Relaxed structures from a DFT study of Ba on Si's site in SiC (F-43m)

They can include metastable forms, forms that only their symmetry keeps from distorting, and reference structures, such as a clean host or a free molecule. Many lattices were held, and may come from another functional.

A supercell with the defect (1 Ba, 32 C and 31 Si atoms, charge +2, net moment 4 μB), relaxed in r2SCAN:
64
Lattice="0 8.7081 0 -8.7081 0 0 0 0 8.7081" pbc="T T T"
Si -2.248 2.25 0.004
Si -6.455 6.456 0.004
C -3.261 1.084 1.086
C -5.408 3.296 1.101
C -1.086 3.259 1.086
C -7.62 5.444 1.086
C -3.298 5.406 1.101
C -5.445 7.618 1.086
C -7.336 1.369 1.37
C -1.371 7.334 1.37
Si -2.248 0.006 2.248
Si -4.344 2.188 2.186
Si -0.004 2.25 2.248
Si -2.186 4.346 2.186
Si -6.516 4.361 2.186
Si -8.698 6.456 2.248
Si -4.359 6.518 2.186
Si -6.455 8.7 2.248
C -5.408 1.099 3.298
C -1.086 1.084 3.261
C -7.605 3.296 3.298
C -3.267 3.265 3.267
C -5.44 5.438 3.267
C -1.101 5.406 3.298
C -7.62 7.618 3.261
C -3.298 7.603 3.298
Si -2.186 2.188 4.344
Si -6.516 6.518 4.344
Si -6.516 2.188 4.359
Si -8.705 4.353 4.351
Si -4.351 4.353 4.351
Si -2.186 6.518 4.359
Si -8.705 8.707 4.351
Si -4.351 8.707 4.351
C -7.62 1.084 5.445
C -3.298 1.099 5.408
C -5.44 3.265 5.44
C -1.101 3.296 5.408
C -7.605 5.406 5.408
C -3.267 5.438 5.44
C -5.408 7.603 5.408
C -1.086 7.618 5.445
Si -6.455 0.006 6.454
Si -8.698 2.25 6.454
Si -4.359 2.188 6.516
Si -6.516 4.346 6.516
Si -2.186 4.361 6.516
Si -4.344 6.518 6.516
Si -0.004 6.456 6.454
Si -2.248 8.7 6.454
C -1.37 1.369 7.336
C -7.336 7.334 7.336
C -5.446 1.084 7.62
C -7.62 3.259 7.62
C -3.298 3.297 7.605
C -5.408 5.406 7.605
C -1.086 5.444 7.62
C -3.261 7.618 7.62
Si -6.455 2.25 8.698
Si -8.705 4.353 8.705
Si -4.351 4.353 8.705
Si -2.248 6.456 8.698
Ba -8.706 8.707 8.705
Si -4.351 8.707 8.705

A supercell with the defect (1 Ba, 108 C and 107 Si atoms, charge +2, net moment 4 μB), relaxed in r2SCAN:
216
Lattice="0 13.0622 0 -13.0622 0 0 0 0 13.0622" pbc="T T T"
Si -8.696 0 -0.001
Si -4.365 0 -0.001
Si -6.53 2.181 -0.001
Si -2.262 2.262 0.003
Si -4.383 4.383 0.002
Si 0.001 4.365 -0.001
Si -10.88 6.531 -0.001
Si -6.531 6.531 -0.001
Si -2.181 6.53 -0.001
Si -8.678 8.679 0.002
Si 0.001 8.696 -0.001
Si -10.799 10.799 0.003
Si -6.531 10.88 -0.001
Ba -0.001 13.06 0.001
C -7.619 1.09 1.09
C -3.262 1.086 1.086
C -9.745 3.316 1.105
C -5.445 3.269 1.09
C -1.086 3.261 1.086
C -11.971 5.443 1.09
C -3.269 5.445 1.09
C -7.608 5.453 1.093
C -9.792 7.616 1.09
C -5.454 7.607 1.093
C -1.09 7.618 1.09
C -3.317 9.744 1.105
C -11.975 9.799 1.086
C -7.616 9.792 1.09
C -9.8 11.975 1.086
C -5.443 11.971 1.09
C -11.68 1.381 1.38
C -1.382 11.679 1.382
Si -6.531 0 2.181
Si -8.682 2.191 2.19
Si -4.365 2.186 2.186
Si -10.871 4.379 2.19
Si -6.528 4.361 2.183
Si -2.186 4.364 2.186
Si -8.701 6.533 2.183
Si -4.361 6.528 2.183
Si 0.001 6.53 2.181
Si -10.875 8.697 2.186
Si -6.533 8.701 2.183
Si -2.191 8.682 2.191
Si -8.697 10.875 2.186
Si -4.38 10.871 2.191
Si -2.262 0.002 2.262
Si -0.003 2.262 2.262
Si -13.059 10.799 2.262
Si -10.799 13.059 2.262
C -9.745 1.105 3.316
C -5.445 1.089 3.269
C -1.086 1.086 3.262
C -11.956 3.316 3.316
C -7.609 3.274 3.274
C -3.268 3.267 3.268
C -5.443 5.442 3.269
C -1.09 5.445 3.269
C -9.787 5.452 3.274
C -11.972 7.616 3.269
C -7.619 7.618 3.269
C -3.275 7.609 3.275
C -1.105 9.744 3.317
C -9.794 9.794 3.267
C -5.452 9.787 3.275
C -11.975 11.975 3.262
C -7.616 11.971 3.269
C -3.317 11.956 3.317
Si -4.383 0.002 4.383
Si 0.001 0 4.365
Si -10.871 2.191 4.379
Si -6.528 2.183 4.36
Si -2.186 2.186 4.365
Si -8.701 4.36 4.36
Si -4.358 4.359 4.358
Si -0.002 4.383 4.383
Si -10.878 6.533 4.36
Si -6.531 6.531 4.357
Si -2.183 6.528 4.361
Si -13.059 8.678 4.383
Si -8.703 8.703 4.358
Si -4.36 8.701 4.36
Si -10.875 10.875 4.365
Si -6.533 10.878 4.36
Si -2.191 10.871 4.379
Si -8.678 13.059 4.383
C -11.971 1.09 5.443
C -3.269 1.089 5.445
C -5.443 3.269 5.443
C -1.09 3.269 5.445
C -7.617 5.444 5.444
C -3.269 5.442 5.443
C -9.792 7.618 5.443
C -5.445 7.616 5.445
C -11.972 9.792 5.445
C -7.619 9.792 5.443
C -9.792 11.971 5.445
C -1.09 11.971 5.443
C -7.608 1.092 5.454
C -9.787 3.274 5.452
C -11.969 5.454 5.454
C -1.093 7.607 5.454
C -3.275 9.787 5.452
C -5.454 11.968 5.454
Si -10.88 0 6.53
Si -6.531 0 6.531
Si -2.181 0 6.531
Si -8.7 2.184 6.532
Si -4.36 2.183 6.528
Si 0.001 2.181 6.53
Si -10.877 4.361 6.532
Si -6.53 4.358 6.53
Si -2.183 4.361 6.528
Si -8.703 6.531 6.53
Si -4.357 6.531 6.53
Si 0.001 6.531 6.531
Si -10.878 8.701 6.528
Si -6.531 8.704 6.53
Si -2.183 8.701 6.533
Si -8.701 10.878 6.528
Si -4.361 10.878 6.533
Si 0.001 10.88 6.531
C -9.792 1.09 7.616
C -5.454 1.092 7.608
C -1.09 1.09 7.619
C -11.971 3.269 7.616
C -7.618 3.269 7.618
C -3.274 3.274 7.609
C -9.792 5.443 7.618
C -5.445 5.444 7.617
C -1.093 5.453 7.608
C -11.969 7.607 7.608
C -7.617 7.617 7.617
C -3.269 7.618 7.619
C -9.787 9.787 7.609
C -5.443 9.792 7.619
C -1.09 9.792 7.616
C -11.971 11.971 7.619
C -7.608 11.968 7.608
C -3.269 11.971 7.616
Si -8.678 0.003 8.678
Si 0.001 0 8.696
Si -10.874 2.187 8.696
Si -6.532 2.184 8.7
Si -2.19 2.191 8.682
Si -13.058 4.383 8.678
Si -8.702 4.359 8.702
Si -4.36 4.36 8.701
Si -10.877 6.529 8.7
Si -6.53 6.531 8.703
Si -2.183 6.533 8.701
Si -8.701 8.701 8.701
Si -4.358 8.703 8.703
Si -0.002 8.679 8.678
Si -10.871 10.871 8.682
Si -6.528 10.878 8.701
Si -2.186 10.875 8.697
Si -4.383 13.059 8.678
C -3.316 1.105 9.745
C -1.105 3.316 9.745
C -11.956 9.745 9.745
C -9.745 11.956 9.745
C -11.975 1.086 9.799
C -7.616 1.09 9.792
C -9.793 3.268 9.793
C -5.452 3.274 9.787
C -11.971 5.445 9.792
C -7.618 5.443 9.792
C -3.274 5.452 9.787
C -9.787 7.609 9.787
C -5.443 7.618 9.792
C -1.09 7.616 9.792
C -7.609 9.787 9.787
C -3.268 9.794 9.794
C -5.445 11.971 9.792
C -1.086 11.975 9.8
Si -10.799 0.004 10.799
Si -13.057 2.262 10.799
Si -0.003 10.799 10.799
Si -2.262 13.059 10.799
Si -6.53 0 10.88
Si -8.696 2.187 10.874
Si -4.379 2.191 10.871
Si -10.874 4.365 10.874
Si -6.532 4.361 10.877
Si -2.19 4.379 10.871
Si -8.7 6.529 10.877
Si -4.36 6.533 10.878
Si 0.001 6.531 10.88
Si -10.871 8.682 10.871
Si -6.528 8.701 10.878
Si -2.186 8.697 10.875
Si -8.682 10.871 10.871
Si -4.365 10.875 10.875
C -1.38 1.381 11.68
C -11.68 11.681 11.68
C -9.799 1.086 11.975
C -5.443 1.09 11.971
C -11.975 3.263 11.975
C -7.616 3.269 11.971
C -3.316 3.316 11.956
C -9.792 5.445 11.971
C -1.09 5.443 11.971
C -5.454 5.454 11.969
C -11.971 7.618 11.971
C -7.608 7.607 11.969
C -3.269 7.616 11.972
C -9.745 9.745 11.956
C -5.445 9.792 11.972
C -1.086 9.799 11.975
C -7.619 11.971 11.971
C -3.262 11.975 11.975
Si -10.799 2.262 13.057
Si -8.678 4.383 13.058
Si -4.383 8.678 13.059
Si -2.262 10.799 13.059

A supercell with the defect (1 Ba, 32 C and 31 Si atoms, charge +2, net moment 4 μB), relaxed in HSE06 with r2SCAN's correction to the forces for the k-mesh:
64
Lattice="0 8.6873 0 -8.6873 0 0 0 0 8.6873" pbc="T T T"
Si -2.244 2.245 0.006
Si -6.438 6.44 0.006
C -3.253 1.082 1.084
C -5.395 3.288 1.098
C -1.084 3.251 1.084
C -7.602 5.43 1.084
C -3.29 5.394 1.098
C -5.432 7.6 1.084
C -7.319 1.365 1.367
C -1.365 7.318 1.365
Si -2.243 0.008 2.243
Si -4.334 2.183 2.181
Si -0.006 2.245 2.244
Si -6.501 4.349 2.181
Si -2.181 4.336 2.181
Si -8.676 6.441 2.243
Si -4.348 6.503 2.181
Si -6.438 8.677 2.244
C -5.395 1.096 3.29
C -1.084 1.082 3.253
C -7.587 3.288 3.29
C -3.259 3.257 3.259
C -5.427 5.425 3.259
C -1.098 5.394 3.29
C -7.602 7.6 3.253
C -3.29 7.586 3.29
Si -6.501 2.183 4.348
Si -2.181 2.183 4.334
Si -8.685 4.343 4.341
Si -4.341 4.343 4.341
Si -6.501 6.503 4.334
Si -2.181 6.503 4.347
Si -8.685 8.686 4.341
Si -4.341 8.686 4.341
C -7.602 1.081 5.433
C -3.291 1.096 5.395
C -5.427 3.257 5.427
C -1.099 3.288 5.395
C -7.587 5.393 5.395
C -3.259 5.425 5.427
C -5.395 7.585 5.395
C -1.084 7.6 5.432
Si -6.438 0.008 6.438
Si -8.676 2.245 6.438
Si -0.006 6.44 6.438
Si -2.244 8.677 6.438
Si -4.348 2.183 6.501
Si -6.501 4.336 6.501
Si -2.181 4.349 6.501
Si -4.334 6.503 6.501
C -1.367 1.365 7.319
C -7.319 7.316 7.319
C -5.433 1.081 7.602
C -7.602 3.251 7.602
C -3.291 3.288 7.587
C -5.395 5.393 7.587
C -1.084 5.43 7.602
C -3.253 7.6 7.602
Ba -8.683 0.001 8.682
Si -6.438 2.245 8.676
Si -8.685 4.343 8.685
Si -4.341 4.343 8.685
Si -2.243 6.441 8.676
Si -4.341 8.686 8.685

A supercell with the defect (1 Ba, 32 C and 31 Si atoms, charge +2, net moment 4 μB), relaxed in PBEsol with r2SCAN's correction to the forces for the k-mesh:
64
Lattice="0 8.7165 0 -8.7165 0 0 0 0 8.7165" pbc="T T T"
Si -2.249 2.251 0.008
Si -6.466 6.468 0.008
C -3.267 1.087 1.089
C -5.416 3.301 1.105
C -1.089 3.265 1.089
C -7.629 5.45 1.089
C -3.303 5.414 1.105
C -5.451 7.627 1.089
C -7.345 1.371 1.373
C -1.373 7.344 1.373
Si -2.249 0.01 2.249
Si -4.35 2.191 2.189
Si -0.008 2.251 2.249
Si -6.525 4.366 2.189
Si -2.189 4.352 2.189
Si -8.706 6.468 2.249
Si -4.364 6.527 2.189
Si -6.466 8.708 2.249
C -5.416 1.104 3.303
C -1.089 1.087 3.267
C -7.613 3.301 3.303
C -3.272 3.27 3.272
C -5.447 5.445 3.272
C -1.105 5.414 3.303
C -7.629 7.627 3.267
C -3.303 7.611 3.303
Si -8.716 0.001 4.357
Si -4.357 0.001 4.357
Si -6.525 2.191 4.364
Si -2.189 2.191 4.35
Si -8.716 4.359 4.357
Si -4.357 4.359 4.357
Si -6.525 6.527 4.35
Si -2.189 6.527 4.364
C -3.303 1.104 5.416
C -5.447 3.27 5.447
C -1.105 3.301 5.416
C -7.613 5.414 5.416
C -3.272 5.445 5.447
C -5.416 7.611 5.416
C -7.629 1.087 5.451
C -1.089 7.627 5.451
Si -6.466 0.01 6.466
Si -4.364 2.191 6.525
Si -8.706 2.251 6.466
Si -6.525 4.352 6.525
Si -2.189 4.366 6.525
Si -4.35 6.527 6.525
Si -0.008 6.468 6.466
Si -2.249 8.708 6.466
C -1.373 1.371 7.345
C -7.345 7.344 7.345
C -5.451 1.087 7.629
C -7.629 3.265 7.629
C -3.303 3.301 7.613
C -5.416 5.414 7.613
C -1.089 5.45 7.629
C -3.267 7.627 7.629
Ba -8.716 0.001 8.716
Si -4.357 0.001 8.716
Si -6.466 2.251 8.706
Si -8.716 4.359 8.716
Si -4.357 4.359 8.716
Si -2.249 6.468 8.706
